Au5Al (R32)

Au5Al was modelled from Au5Ga (R32; itself made from Au5Sn by substitution) by replacing Ga by Al.

Method
We optimised the atoms and lattice with plane-wave PBEsol in VASP, keeping the symmetry. For comparison we relaxed it with the machine-learned potential PET-OMat-S.

Computing times, on virtual CPUs of a shared server
Method | k-points | One run
PBEsol (VASP) | 8×8×8 | 1.8 min on 1 CPU
PET-OMat-S | n/a | under 1 s on 1 CPU
One run is the wall time to compute the 6-atom cell from scratch, at fixed geometry with those k-points, plus any analysis of its bands, orbitals and charges, which differs between methods.

A machine-learned potential finds that this structure, once disturbed, distorts and gains at least 32 meV per atom. The density of states is a broadened average over interpolated bands, and can be 20% or more from the value at the Fermi level itself.

Properties
Property | Method and value
Formation energy (eV/atom) | PBEsol gives −0.162, PET-OMat-S gives −0.156
Volume per atom (Å³) | PBEsol gives 16.65, PET-OMat-S gives 17.45
Density of states at E_F (states/eV per atom) | PBEsol gives 0.33

It has no band gap in PBEsol, and the states at the Fermi level are mainly Au d and Au p.

Stability
At 0 K, PET-OMat-S finds it unstable against strain.

Structure
The crystal is trigonal, R32 (No. 155, hexagonal axes), with a = 4.953 Å, c = 14.103 Å. Its sites are Al 3a (0, 0, 0); Au 6c (0, 0, 0.3335), 9e (0, 0.6630, 1/2).